Computed properties of HfSnSO (P3m1)

This crystal was derived from Zr2SO (P-6m2; itself made from TiS by substitution) by making a 1 + 1 superlattice of Zr and Hf (0001) planes, then replacing Zr by Sn.

How was it computed?
PBEsol: plane-wave DFT (VASP), gave the structure
SevenNet-0: machine-learned potential, relaxed for itself
SCAN: meta-GGA DFT (VASP), relaxed for itself

Computing times, on virtual CPUs of a shared server
Method | k-points | One run
PBEsol (VASP) | 13×13×6 | 85 s on 1 CPU
SCAN (VASP) | 13×13×6 | 3.9 min on 2 CPUs
HSE06 (VASP) | 7×7×3 | 6.8 min on 6 CPUs
SevenNet-0 | n/a | under 1 s on 1 CPU
One run is the wall time to compute the 4-atom cell from scratch, at fixed geometry with those k-points, plus any analysis of its bands, orbitals and charges, which differs between methods.

A machine-learned potential finds that this structure, once disturbed, distorts and gains at least 82 meV per atom. The density of states is a broadened average over interpolated bands, and can be 20% or more from the value at the Fermi level itself. The formation energy's elemental references include the S8 molecule. The Fermi velocity is from interpolated bands, which at times puts it 10 to 20% too low.

What does the calculation predict?
Property | PBEsol | SevenNet-0 | SCAN
Formation energy (eV/atom) | −1.532 | −1.581 | −1.556
Volume per atom (Å³) | 17.97 | 20.08 | 18.74
Density of states at E_F (states/eV per atom) | 0.69 | n/a | 0.71
Highest phonon at Γ (cm⁻¹) | 433 | 446 | n/a
Mean Fermi velocity (10⁵ m/s) | 3.5 | n/a | 3.5

It has no band gap in PBEsol.

What is known of its stability?
At 0 K, PBEsol finds it unstable, with imaginary vibration at the zone centre (down to 55i cm⁻¹).

Where are the atoms?
The crystal is trigonal (P3m1). Its primitive cell in extended XYZ format, in Å:
4
Lattice="3.2721 0 0 -1.636 2.8337 0 0 0 7.7526" pbc="T T T"
O 0 0 4.575
S 0 0 7.307
Hf 0 1.889 5.599
Sn 0 1.889 1.901